Relaxed structures: NaBS2

In NaBS2, one S atom in 24 (2-fold site) was replaced by Sb or Te. All runs used one cell of 48 atoms, in which the atoms and the lattice relaxed.

NaBS2 (R-3c), relaxed in vdW-DF3-opt2 (Quantum ESPRESSO):
{"group": "R-3c", "cell": {"a": 15.111, "c": 7.257}, "sites": [["B", "18e", 0, 0.118, 0.75], ["Na", "18e", 0, 0.462, 0.75], ["S", "18e", 0, 0.1239, 0.25], ["S", "18e", 0, 0.2356, 0.75]]}

NaBS2 (R-3c), relaxed in r2SCAN+D3(BJ)-ATM (our DFT code):
{"group": "R-3c", "cell": {"a": 14.999, "c": 7.345}, "sites": [["B", "18e", 0, 0.1187, 0.75], ["Na", "18e", 0, 0.4614, 0.75], ["S", "18e", 0, 0.1242, 0.25], ["S", "18e", 0, 0.2364, 0.75]]}

NaBS2 (R-3c), relaxed in HISS (our DFT code):
{"group": "R-3c", "cell": {"a": 15.131, "c": 7.468}, "sites": [["B", "18e", 0, 0.1169, 0.75], ["Na", "18e", 0, 0.464, 0.75], ["S", "18e", 0, 0.1226, 0.25], ["S", "18e", 0, 0.2332, 0.75]]}

Sb substituting for S (2-fold site) in NaBS2 (R-3c), 1 in 24, spin-polarized, relaxed in HSE06 (our DFT code):
48
Lattice="0 -8.9574 -5.1271 7.6199 -4.4309 5.0449 -7.6199 -4.4309 5.0449" pbc="T T T"
S -0.915 -10.563 -3.243
B 0.903 -10.454 -3.227
B -1.792 -8.965 -3.216
S 1.844 -8.893 -3.218
B 0.833 -7.376 -3.185
S -0.984 -7.331 -3.171
Na 3.534 -11.579 -0.748
Na 0.62 -4.353 -0.656
Na -4.22 -10.961 -0.561
S -1.569 -12.269 0.462
B -0.791 -10.69 0.519
S 1.033 -10.584 0.551
Sb -2.096 -8.922 0.579
B 1.797 -8.922 0.579
S 3.575 -8.922 0.579
S 1.033 -7.259 0.608
B -0.791 -7.153 0.639
S -1.569 -5.574 0.697
Na -4.22 -6.882 1.72
Na 0.62 -13.49 1.815
S 4.061 -13.426 1.82
S -5.911 -10.271 1.861
Na 3.534 -6.264 1.906
S 1.833 -3.003 1.895
Na 3.898 -10.734 2.915
S -1.774 -14.751 3.106
S 5.846 -7.523 3.097
S -4.095 -4.443 3.143
Na -0.345 -4.443 3.143
Na -3.722 -11.54 3.289
S 1.709 -12.003 4.342
S -0.984 -10.512 4.329
B 0.833 -10.467 4.344
S 1.844 -8.95 4.376
B -1.792 -8.878 4.374
S -3.559 -8.848 4.383
B 0.903 -7.389 4.386
S -0.915 -7.28 4.402
S 1.833 -5.883 4.39
Na -0.555 -13.352 5.624
Na 4.137 -7.135 5.664
Na -3.483 -6.182 5.666
S 0.909 -10.483 8.176
B -0.914 -10.412 8.162
S -1.89 -8.874 8.188
B 1.756 -8.874 8.188
B -0.914 -7.335 8.213
S 0.909 -7.264 8.2

Sb substituting for S (2-fold site) in NaBS2 (R-3c), 1 in 24, spin-polarized, relaxed in PBEsol (our DFT code):
48
Lattice="0 -8.8627 -4.9254 7.5748 -4.3825 4.8439 -7.5748 -4.3825 4.8439" pbc="T T T"
B 0.925 -10.39 -3.118
S 1.864 -8.827 -3.095
S -0.964 -7.264 -3.055
B 0.855 -7.308 -3.064
B -1.77 -8.9 -3.05
Na 3.492 -11.515 -0.652
Na -4.233 -10.781 -0.605
Na 0.652 -4.345 -0.647
S -1.633 -12.171 0.501
B -0.843 -10.585 0.531
S 0.982 -10.487 0.53
Sb -2.146 -8.826 0.555
B 1.756 -8.826 0.555
S 3.536 -8.826 0.555
S 0.982 -7.165 0.579
B -0.843 -7.067 0.578
S -1.633 -5.481 0.608
Na -4.233 -6.871 1.714
Na 0.652 -13.308 1.756
S 4.029 -13.305 1.843
S -5.841 -10.151 1.785
Na 3.492 -6.137 1.761
S 1.858 -3.038 1.79
S -0.896 -1.637 1.808
S 5.775 -7.478 2.938
S -1.799 -14.556 3.015
Na -3.537 -11.488 2.998
Na 4.038 -10.546 2.955
S -4.06 -4.395 3.017
Na -0.381 -4.395 3.017
S 5.659 -4.395 3.017
S -3.545 -8.73 4.11
S 1.734 -11.884 4.168
S -0.964 -10.388 4.164
B 0.855 -10.344 4.173
B -1.77 -8.752 4.159
S 1.864 -8.825 4.205
B 0.925 -7.262 4.227
S -0.896 -7.152 4.226
S 1.858 -5.751 4.245
Na -0.561 -13.209 5.399
Na 4.137 -7.107 5.439
Na -3.438 -6.065 5.439
B -0.936 -10.317 7.826
S 0.886 -10.386 7.861
B 1.74 -8.777 7.861
B -0.936 -7.238 7.896
S 0.886 -7.169 7.861

Sb substituting for S (2-fold site) in NaBS2 (R-3c), 1 in 24, spin-polarized, relaxed in r2SCAN (our DFT code):
48
Lattice="0 -8.8962 -5.0363 7.5894 -4.3975 4.9501 -7.5894 -4.3975 4.9501" pbc="T T T"
S -0.911 -10.521 -3.197
B 0.913 -10.414 -3.181
B -1.794 -8.921 -3.152
S 1.85 -8.846 -3.162
S -0.982 -7.284 -3.127
B 0.841 -7.323 -3.133
Na 3.508 -11.557 -0.692
Na 0.67 -4.348 -0.653
Na -4.24 -10.823 -0.611
S -1.6 -12.21 0.489
B -0.813 -10.628 0.525
S 1.014 -10.523 0.537
Sb -2.118 -8.858 0.565
B 1.79 -8.858 0.565
S 3.566 -8.858 0.565
S 1.014 -7.194 0.593
B -0.813 -7.088 0.605
S -1.6 -5.507 0.641
Na -4.24 -6.894 1.741
Na 0.67 -13.369 1.783
S 4.024 -13.347 1.817
S -5.873 -10.183 1.822
Na 3.508 -6.159 1.822
S 1.845 -3.024 1.849
Na 3.993 -10.604 2.965
S 5.8 -7.495 3.014
S -1.79 -14.619 3.066
Na -3.596 -11.51 3.115
S -4.063 -4.41 3.083
Na -0.384 -4.41 3.083
S 5.686 -4.41 3.083
S 1.716 -11.931 4.258
S -0.982 -10.432 4.257
B 0.841 -10.393 4.263
S 1.85 -8.87 4.292
S -3.565 -8.767 4.263
B -1.794 -8.795 4.282
B 0.913 -7.302 4.311
S -0.911 -7.196 4.326
S 1.845 -5.796 4.317
Na -0.593 -13.256 5.515
Na 4.143 -7.141 5.55
Na -3.447 -6.077 5.567
B -0.928 -10.353 8.001
S 0.899 -10.418 8.027
B 1.755 -8.808 8.033
S 0.899 -7.198 8.04
B -0.928 -7.263 8.065

Sb substituting for S (2-fold site) in NaBS2 (R-3c), 1 in 24, spin-polarized, relaxed in r2SCAN+D3(BJ)-ATM (our DFT code):
48
Lattice="0 -8.8323 -4.9474 7.5435 -4.3636 4.8587 -7.5435 -4.3636 4.8587" pbc="T T T"
B 0.915 -10.355 -3.13
B -1.787 -8.864 -3.092
S 1.851 -8.79 -3.107
B 0.845 -7.269 -3.079
S -0.976 -7.229 -3.077
Na 3.48 -11.499 -0.66
Na -4.228 -10.718 -0.627
Na 0.684 -4.328 -0.647
S -1.614 -12.135 0.493
B -0.821 -10.557 0.521
S 1.002 -10.456 0.524
Sb -2.123 -8.793 0.552
B 1.777 -8.793 0.552
S 3.551 -8.793 0.552
S 1.002 -7.13 0.58
B -0.821 -7.029 0.583
S -1.614 -5.451 0.611
Na -4.228 -6.868 1.731
Na 0.684 -13.258 1.751
S 3.988 -13.252 1.799
S -5.824 -10.098 1.785
Na 3.48 -6.087 1.764
S 1.846 -3.027 1.81
S -0.907 -1.629 1.803
S 5.749 -7.456 2.946
S -1.795 -14.493 3.017
Na -3.521 -11.459 3.006
Na 4.023 -10.491 2.956
S -4.029 -4.377 3.026
Na -0.401 -4.377 3.026
S 5.635 -4.377 3.026
S 1.719 -11.851 4.177
S -0.976 -10.357 4.18
B 0.845 -10.316 4.183
S 1.851 -8.796 4.211
S -3.556 -8.697 4.164
B -1.787 -8.722 4.195
B 0.915 -7.23 4.234
S -0.907 -7.124 4.248
S 1.846 -5.726 4.241
Na -0.599 -13.157 5.411
Na 4.125 -7.105 5.442
Na -3.418 -6.012 5.468
B -0.934 -10.282 7.85
S 0.89 -10.348 7.882
B 1.746 -8.74 7.884
B -0.934 -7.199 7.919
S 0.89 -7.133 7.886

Sb substituting for S (2-fold site) in NaBS2 (R-3c), 1 in 24, spin-polarized, relaxed in HISS (our DFT code):
48
Lattice="0 -8.9178 -5.0438 7.608 -4.4161 4.9712 -7.608 -4.4161 4.9712" pbc="T T T"
S -0.909 -10.52 -3.2
B 0.902 -10.414 -3.179
B -1.782 -8.928 -3.167
S 1.839 -8.859 -3.16
S -0.975 -7.302 -3.121
B 0.836 -7.347 -3.13
Na 3.521 -11.562 -0.711
Na -4.23 -10.886 -0.569
Na 0.636 -4.343 -0.649
S -1.58 -12.217 0.482
B -0.797 -10.648 0.523
S 1.018 -10.542 0.543
Sb -2.094 -8.886 0.576
B 1.78 -8.886 0.576
S 3.549 -8.886 0.576
S 1.018 -7.229 0.609
B -0.797 -7.124 0.629
S -1.58 -5.555 0.67
Na -4.23 -6.886 1.721
Na 0.636 -13.428 1.801
S 4.066 -13.373 1.802
S -5.899 -10.234 1.845
Na 3.521 -6.209 1.863
S 1.828 -2.995 1.858
Na 3.941 -10.671 2.922
S 5.835 -7.492 3.04
S -1.773 -14.695 3.083
S -4.101 -4.427 3.098
Na -0.359 -4.427 3.098
Na -3.667 -11.516 3.201
S 1.709 -11.954 4.278
S -0.975 -10.47 4.273
B 0.836 -10.425 4.282
S 1.839 -8.913 4.312
S -3.541 -8.814 4.321
B -1.782 -8.843 4.319
B 0.902 -7.358 4.331
S 1.828 -5.858 4.338
S -0.909 -7.251 4.352
Na -0.568 -13.302 5.547
Na 4.142 -7.138 5.578
Na -3.466 -6.132 5.589
B -0.915 -10.376 8.039
S 0.9 -10.445 8.053
S -1.886 -8.843 8.069
B 1.745 -8.843 8.069
B -0.915 -7.31 8.1
S 0.9 -7.241 8.085

Te substituting for S (2-fold site) in NaBS2 (R-3c), 1 in 24, relaxed in HSE06 (our DFT code):
48
Lattice="0 -8.9998 -5.1622 7.5283 -4.4529 5.0801 -7.5283 -4.4529 5.0801" pbc="T T T"
B -1.821 -8.968 -3.289
S -0.97 -10.581 -3.246
B 0.849 -10.501 -3.223
S 1.821 -8.957 -3.235
B 0.838 -7.423 -3.243
Na 3.511 -11.638 -0.725
Na -4.118 -11.007 -0.622
Na 0.639 -4.375 -0.649
S -1.599 -12.283 0.554
B -0.796 -10.719 0.578
S 1.021 -10.62 0.601
Te -2.041 -8.965 0.584
B 1.796 -8.965 0.584
S 3.569 -8.965 0.584
S 1.021 -7.309 0.567
B -0.796 -7.21 0.589
S -1.599 -5.647 0.614
S 3.941 -13.428 1.72
Na 0.639 -13.555 1.816
S 6.548 -11.803 1.819
S -5.797 -10.348 1.824
Na -4.118 -6.922 1.789
Na 3.511 -6.291 1.892
S 1.747 -3.025 1.966
Na 3.92 -10.778 2.994
S -1.732 -14.837 3.102
S 5.796 -7.545 3.145
S -6.58 -6.074 3.188
S -3.965 -4.465 3.165
Na -0.463 -4.465 3.165
Na -3.609 -11.604 3.253
S 1.732 -12.034 4.423
S -0.981 -10.579 4.428
B 0.838 -10.507 4.411
S 1.821 -8.972 4.402
B 0.849 -7.428 4.391
S -0.97 -7.348 4.414
S 1.747 -5.904 4.364
S -3.587 -8.954 4.528
B -1.821 -8.961 4.456
Na 4.06 -7.11 5.642
Na -0.531 -13.418 5.664
Na -3.469 -6.272 5.768
B -0.874 -10.456 8.237
S -1.849 -8.918 8.245
B 1.795 -8.918 8.245
S 0.948 -7.308 8.222
B -0.874 -7.379 8.253

Te substituting for S (2-fold site) in NaBS2 (R-3c), 1 in 24, relaxed in PBEsol (our DFT code):
48
Lattice="0 -8.916 -4.9858 7.4739 -4.4057 4.8963 -7.4739 -4.4057 4.8963" pbc="T T T"
B -1.817 -8.911 -3.152
S -0.961 -10.522 -3.128
B 0.861 -10.438 -3.122
S 1.827 -8.89 -3.129
B 0.842 -7.355 -3.142
Na 3.47 -11.574 -0.683
Na -4.107 -10.81 -0.703
Na 0.675 -4.373 -0.66
S 1.01 -7.22 0.535
B -0.806 -7.121 0.55
S -1.627 -12.195 0.558
B -0.806 -10.632 0.563
S 1.01 -10.534 0.577
Te -2.045 -8.877 0.556
B 1.79 -8.877 0.556
S 3.566 -8.877 0.556
S -1.627 -5.559 0.554
S 3.883 -13.328 1.713
S 6.494 -11.695 1.737
S -5.741 -10.226 1.738
Na 0.675 -13.38 1.773
Na -4.107 -6.943 1.816
Na 3.47 -6.18 1.795
S 1.765 -3.047 1.877
S -1.747 -14.653 3
Na -3.491 -11.536 3.032
Na 3.982 -10.624 2.976
S 5.727 -7.506 3.008
S -3.914 -4.419 3.049
Na -0.493 -4.419 3.049
S 5.607 -4.419 3.049
S -6.541 -6.026 3.09
S 1.827 -8.864 4.241
B 0.861 -7.316 4.234
S -0.961 -7.231 4.24
S 1.765 -5.79 4.221
S 1.733 -11.933 4.27
S -0.98 -10.464 4.271
B 0.842 -10.399 4.254
S -3.591 -8.831 4.295
B -1.817 -8.842 4.264
Na 4.041 -7.102 5.449
Na -0.576 -13.282 5.452
Na -3.433 -6.142 5.545
B -0.89 -10.364 7.934
B 1.785 -8.824 7.945
S 0.933 -7.217 7.905
B -0.89 -7.285 7.957

Te substituting for S (2-fold site) in NaBS2 (R-3c), 1 in 24, relaxed in r2SCAN (our DFT code):
48
Lattice="0 -8.9383 -5.0705 7.4992 -4.4227 4.9902 -7.4992 -4.4227 4.9902" pbc="T T T"
S -0.965 -10.542 -3.195
B 0.86 -10.461 -3.173
B -1.827 -8.931 -3.217
S 1.823 -8.907 -3.177
B 0.838 -7.369 -3.191
Na 3.483 -11.608 -0.696
Na -4.123 -10.846 -0.696
Na 0.688 -4.376 -0.66
S -1.612 -12.226 0.563
B -0.8 -10.665 0.574
S 1.019 -10.562 0.591
Te -2.043 -8.903 0.574
B 1.804 -8.903 0.574
S 3.576 -8.903 0.574
S 1.019 -7.245 0.557
B -0.8 -7.142 0.573
S -1.612 -5.58 0.584
S 3.903 -13.366 1.734
Na 0.688 -13.431 1.807
S 6.513 -11.73 1.781
S -5.772 -10.26 1.784
Na -4.123 -6.961 1.843
Na 3.483 -6.199 1.843
S 1.763 -3.044 1.92
Na 3.976 -10.665 3.02
S -1.746 -14.708 3.065
Na -3.523 -11.565 3.118
S 5.753 -7.522 3.072
S -6.562 -6.044 3.141
S -3.936 -4.434 3.109
Na -0.496 -4.434 3.109
B 0.838 -10.438 4.339
S 1.823 -8.9 4.324
S -0.965 -7.265 4.342
B 0.86 -7.346 4.32
S 1.763 -5.825 4.297
S 1.727 -11.969 4.353
S -0.986 -10.5 4.356
S -3.596 -8.864 4.403
B -1.827 -8.876 4.365
Na -0.592 -13.326 5.564
Na 4.056 -7.134 5.553
Na -3.443 -6.157 5.655
B -0.889 -10.402 8.088
S -1.863 -8.857 8.099
B 1.792 -8.857 8.099
B -0.889 -7.312 8.11
S 0.937 -7.248 8.067

Te substituting for S (2-fold site) in NaBS2 (R-3c), 1 in 24, relaxed in vdW-DF3-opt2 (Quantum ESPRESSO):
48
Lattice="0 -8.9348 -4.9218 7.5071 -4.4239 4.8489 -7.5071 -4.4239 4.8489" pbc="T T T"
S -0.966 -10.551 -3.096
B 0.862 -10.465 -3.079
B -1.823 -8.933 -3.116
S 1.833 -8.912 -3.082
B 0.844 -7.372 -3.1
Na 3.478 -11.619 -0.665
Na -4.137 -10.808 -0.711
Na 0.699 -4.385 -0.65
S 1.017 -7.236 0.537
B -0.804 -7.134 0.549
S -1.629 -5.57 0.549
S -1.629 -12.235 0.572
B -0.804 -10.67 0.572
S 1.017 -10.568 0.584
Te -2.058 -8.902 0.561
B 1.796 -8.902 0.561
S 3.576 -8.902 0.561
S 3.906 -13.368 1.698
S 6.524 -11.728 1.729
S -5.766 -10.259 1.732
Na 0.699 -13.419 1.771
Na -4.137 -6.997 1.832
Na 3.478 -6.186 1.786
S 1.769 -3.059 1.859
S -1.755 -14.698 2.994
Na -3.49 -11.591 3.002
Na 4.017 -10.637 2.968
S 5.752 -7.53 2.976
S -3.94 -4.435 3.021
Na -0.504 -4.435 3.021
S 5.629 -4.435 3.021
S -6.575 -6.048 3.065
S 1.741 -11.969 4.238
S -0.983 -10.5 4.241
B 0.844 -10.432 4.221
B -1.823 -8.871 4.238
S 1.833 -8.892 4.203
S -0.966 -7.253 4.217
B 0.862 -7.339 4.2
S 1.769 -5.81 4.184
S -3.601 -8.86 4.272
Na -0.593 -13.326 5.409
Na 4.062 -7.155 5.4
Na -3.445 -6.138 5.492
S 0.933 -7.245 7.826
B -0.896 -10.402 7.858
B 1.787 -8.859 7.87
B -0.896 -7.315 7.882

Te substituting for S (2-fold site) in NaBS2 (R-3c), 1 in 24, relaxed in r2SCAN+D3(BJ)-ATM (our DFT code):
48
Lattice="0 -8.8644 -4.9777 7.4598 -4.3878 4.9018 -7.4598 -4.3878 4.9018" pbc="T T T"
B -1.82 -8.864 -3.151
S -0.959 -10.473 -3.134
B 0.863 -10.389 -3.117
S 1.824 -8.838 -3.119
B 0.84 -7.303 -3.133
Na 3.457 -11.535 -0.673
Na -4.114 -10.717 -0.714
Na 0.702 -4.349 -0.65
S 1.014 -7.174 0.549
S -1.62 -12.145 0.563
B -0.802 -10.588 0.568
S 1.014 -10.488 0.581
Te -2.041 -8.831 0.565
B 1.797 -8.831 0.565
S 3.566 -8.831 0.565
B -0.802 -7.074 0.562
S -1.62 -5.517 0.567
S 3.872 -13.266 1.723
S 6.478 -11.629 1.75
Na 0.702 -13.313 1.781
S -5.731 -10.162 1.754
Na -4.114 -6.945 1.845
Na 3.457 -6.127 1.804
S 1.766 -3.043 1.879
S -1.751 -14.569 3.02
Na -3.472 -11.499 3.035
Na 3.987 -10.551 2.998
S 5.708 -7.481 3.012
S -6.533 -6.005 3.091
S -3.91 -4.399 3.054
Na -0.505 -4.399 3.054
S 5.59 -4.399 3.054
S 1.824 -8.824 4.249
B 0.863 -7.273 4.247
S 1.766 -5.754 4.23
S 1.728 -11.888 4.278
S -0.982 -10.421 4.282
B 0.84 -10.359 4.264
S -3.588 -8.784 4.31
B -1.82 -8.798 4.282
S -0.959 -7.189 4.265
Na -0.604 -13.219 5.467
Na 4.043 -7.104 5.454
Na -3.416 -6.081 5.556
B -0.896 -10.328 7.945
S 0.927 -7.18 7.919
B 1.782 -8.787 7.956
B -0.896 -7.245 7.967

Te substituting for S (2-fold site) in NaBS2 (R-3c), 1 in 24, relaxed in HISS (our DFT code):
48
Lattice="0 -8.9756 -5.0787 7.5053 -4.4389 4.9943 -7.5053 -4.4389 4.9943" pbc="T T T"
S -0.967 -10.562 -3.194
B 0.846 -10.48 -3.175
B -1.816 -8.957 -3.227
S 1.81 -8.941 -3.183
B 0.831 -7.413 -3.197
Na 3.492 -11.629 -0.708
Na -4.111 -10.917 -0.677
Na 0.664 -4.38 -0.656
S -1.597 -12.239 0.558
B -0.791 -10.686 0.572
S 1.018 -10.588 0.59
Te -2.027 -8.939 0.572
B 1.792 -8.939 0.572
S 3.555 -8.939 0.572
S 1.018 -7.29 0.553
B -0.791 -7.192 0.571
S -1.597 -5.638 0.585
S 3.93 -13.406 1.714
Na 0.664 -13.497 1.799
S 6.524 -11.783 1.78
S -5.787 -10.33 1.78
Na -4.111 -6.961 1.82
Na 3.492 -6.249 1.851
S 1.742 -3.02 1.925
Na 3.952 -10.726 2.992
S -1.728 -14.798 3.053
Na -3.554 -11.59 3.145
S 5.778 -7.519 3.084
S -6.565 -6.053 3.14
S -3.96 -4.451 3.111
Na -0.477 -4.451 3.111
B 0.831 -10.465 4.34
S 1.81 -8.937 4.326
B 0.846 -7.398 4.318
S -0.967 -7.316 4.337
S 1.742 -5.882 4.297
S 1.718 -11.987 4.358
S -0.981 -10.533 4.357
S -3.575 -8.911 4.423
B -1.816 -8.92 4.37
Na -0.564 -13.378 5.566
Na 4.052 -7.127 5.553
Na -3.454 -6.214 5.663
B -0.874 -10.423 8.097
S -1.845 -8.89 8.105
B 1.785 -8.89 8.105
B -0.874 -7.357 8.113
S 0.94 -7.288 8.076
